Relaxed structures: AgCu2

In AgCu2, every Ag atom was replaced by Ru or Rh. Each began in the structure of AgCu2, and the atoms and the lattice relaxed within its symmetry.

AgCu2 (Immm), relaxed in PBEsol (our DFT code):
{"group": "Immm", "cell": {"a": 2.738, "b": 3.449, "c": 8.371}, "sites": [["Ag", "2a", 0, 0, 0], ["Cu", "4i", 0, 0, 0.3218]]}

AgCu2 (Immm), relaxed in r2SCAN (our DFT code) (doubtful: it relaxed to a cell whose proportions differ from the given one's by over 8%):
{"group": "Immm", "cell": {"a": 2.793, "b": 3.311, "c": 8.726}, "sites": [["Ag", "2a", 0, 0, 0], ["Cu", "4i", 0, 0, 0.3193]]}

AgCu2 (Immm), relaxed in MS1 (VASP):
{"group": "Immm", "cell": {"a": 2.747, "b": 3.434, "c": 8.405}, "sites": [["Ag", "2a", 0, 0, 0], ["Cu", "4i", 0, 0, 0.3221]]}

RuCu2 (Immm), relaxed in r2SCAN (our DFT code):
{"group": "Immm", "cell": {"a": 2.476, "b": 3.76, "c": 7.954}, "sites": [["Cu", "4i", 0, 0, 0.3307], ["Ru", "2a", 0, 0, 0]]}

RuCu2 (Immm), relaxed in MS1 (VASP):
{"group": "Immm", "cell": {"a": 2.482, "b": 3.706, "c": 7.933}, "sites": [["Cu", "4i", 0, 0, 0.3304], ["Ru", "2a", 0, 0, 0]]}

RhCu2 (Immm), relaxed in PBEsol (our DFT code):
{"group": "Immm", "cell": {"a": 2.585, "b": 3.618, "c": 7.833}, "sites": [["Cu", "4i", 0, 0, 0.331], ["Rh", "2a", 0, 0, 0]]}

RhCu2 (Immm), relaxed in r2SCAN (our DFT code):
{"group": "Immm", "cell": {"a": 2.598, "b": 3.634, "c": 7.864}, "sites": [["Cu", "4i", 0, 0, 0.331], ["Rh", "2a", 0, 0, 0]]}

RhCu2 (Immm), relaxed in MS1 (VASP):
{"group": "Immm", "cell": {"a": 2.584, "b": 3.619, "c": 7.84}, "sites": [["Cu", "4i", 0, 0, 0.3307], ["Rh", "2a", 0, 0, 0]]}

RuCu2 (Immm), held on the lattice of AgCu2, relaxed in PBEsol (our DFT code):
{"group": "Immm", "cell": {"a": 2.738, "b": 3.449, "c": 8.372}, "sites": [["Cu", "4i", 0, 0, 0.3283], ["Ru", "2a", 0, 0, 0]]}

RuCu2 (Immm), held on the lattice of AgCu2, relaxed in r2SCAN (our DFT code) (doubtful: it relaxed to a cell whose proportions differ from the given one's by over 8%):
{"group": "Immm", "cell": {"a": 2.793, "b": 3.31, "c": 8.725}, "sites": [["Cu", "4i", 0, 0, 0.3274], ["Ru", "2a", 0, 0, 0]]}

RuCu2 (Immm), held on the lattice of AgCu2, relaxed in MS1 (VASP):
{"group": "Immm", "cell": {"a": 2.746, "b": 3.432, "c": 8.413}, "sites": [["Cu", "4i", 0, 0, 0.3286], ["Ru", "2a", 0, 0, 0]]}
